Relaxed structures: Fe2CoNi5

In Fe2CoNi5, every Ni atom was replaced by Mn, Pd or Pt. Each began in the structure of Fe2CoNi5, and the atoms and the lattice relaxed within its symmetry.

Fe2CoPt5 (P4/mmm), held on the lattice of Fe2CoNi5, spin-polarized, relaxed in PBEsol (Quantum ESPRESSO):
{"group": "P4/mmm", "cell": {"a": 4.905, "c": 3.523}, "sites": [["Co", "1c", 0.5, 0.5, 0], ["Fe", "2f", 0, 0.5, 0], ["Pt", "1a", 0, 0, 0], ["Pt", "4k", 0.2549, 0.2549, 0.5]]}
